Relaxed structures: MnFe2Ge

Films of MnFe2Ge with (110) faces were cut to different thicknesses. Each has the bulk's composition, and bare surfaces. The in-plane lattice was held at the bulk's, and all atoms relaxed.

MnFe2Ge (F-43m), spin-polarized, relaxed in r2SCAN (doubtful):
{"group": "F-43m", "cell": {"a": 5.868}, "sites": [["Fe", "4a", 0, 0, 0], ["Fe", "4c", 0.25, 0.25, 0.25], ["Ge", "4d", 0.25, 0.25, 0.75], ["Mn", "4b", 0, 0, 0.5]]}

The (110) surface of MnFe2Ge (F-43m), 4.0 Å film, spin-polarized, relaxed in PBEsol:
8
Lattice="5.6208 0 0 0 3.9745 0 0 0 14.9872" pbc="T T F"
Ge 1.503 0 6.191
Fe 4.112 0 6.357
Mn 0.063 1.987 6.531
Fe 2.753 1.987 6.784
Fe 5.564 0 8.203
Mn 2.873 0 8.456
Fe 1.301 1.987 8.63
Ge 4.313 1.987 8.796

The (110) surface of MnFe2Ge (F-43m), 4.0 Å film, spin-polarized, relaxed in r2SCAN:
8
Lattice="5.8676 0 0 0 4.149 0 0 0 14.9872" pbc="T T F"
Ge 1.658 0 6.288
Fe 4.184 0 6.298
Mn 0.087 2.075 6.329
Fe 2.872 2.075 6.918
Fe 5.806 0 8.069
Mn 3.021 0 8.658
Fe 1.25 2.075 8.689
Ge 4.592 2.075 8.699

The (110) surface of MnFe2Ge (F-43m), 6.0 Å film, spin-polarized, relaxed in PBEsol:
12
Lattice="5.6208 0 0 0 3.9745 0 0 0 16.9744" pbc="T T F"
Ge 1.449 0 6.332
Mn 0.003 1.987 6.346
Fe 4.152 0 6.566
Fe 2.815 1.987 6.554
Fe 0.038 0 8.487
Mn 2.776 0 8.487
Fe 1.362 1.987 8.487
Ge 4.281 1.987 8.487
Fe 4.152 0 10.409
Fe 2.815 1.987 10.421
Ge 1.449 0 10.642
Mn 0.003 1.987 10.628

The (110) surface of MnFe2Ge (F-43m), 6.0 Å film, spin-polarized, relaxed in r2SCAN (doubtful):
12
Lattice="5.8676 0 0 0 4.149 0 0 0 16.9744" pbc="T T F"
Mn 0.006 2.075 6.219
Ge 1.505 0 6.403
Fe 4.347 0 6.513
Fe 2.941 2.075 6.533
Mn 2.931 0 8.487
Fe 5.853 0 8.487
Fe 1.396 2.075 8.487
Ge 4.492 2.075 8.487
Fe 2.941 2.075 10.441
Fe 4.347 0 10.461
Ge 1.505 0 10.572
Mn 0.006 2.075 10.756

The (110) surface of MnFe2Ge (F-43m), 7.9 Å film, spin-polarized, relaxed in PBEsol:
16
Lattice="5.6208 0 0 0 3.9745 0 0 0 18.9617" pbc="T T F"
Ge 1.464 0 6.197
Fe 4.141 0 6.442
Mn 0.046 1.987 6.462
Fe 2.782 1.987 6.596
Fe 0.02 0 8.365
Mn 2.789 0 8.379
Fe 1.389 1.987 8.558
Ge 4.232 1.987 8.551
Ge 1.421 0 10.411
Fe 4.2 0 10.403
Fe 2.83 1.987 10.596
Mn 5.599 1.987 10.583
Fe 5.592 0 12.366
Mn 2.857 0 12.5
Fe 1.331 1.987 12.519
Ge 4.274 1.987 12.764

The (110) surface of MnFe2Ge (F-43m), 7.9 Å film, spin-polarized, relaxed in r2SCAN (doubtful):
16
Lattice="5.8676 0 0 0 4.149 0 0 0 18.9617" pbc="T T F"
Mn 0.016 2.075 6.179
Ge 1.532 0 6.349
Fe 4.335 0 6.503
Fe 2.947 2.075 6.455
Fe 1.44 2.075 8.427
Ge 4.425 2.075 8.407
Mn 2.921 0 8.502
Fe 5.855 0 8.459
Fe 4.373 0 10.535
Fe 2.921 2.075 10.502
Mn 5.855 2.075 10.46
Ge 1.491 0 10.555
Fe 0.013 0 12.507
Fe 1.401 2.075 12.458
Ge 4.465 2.075 12.613
Mn 2.95 0 12.783
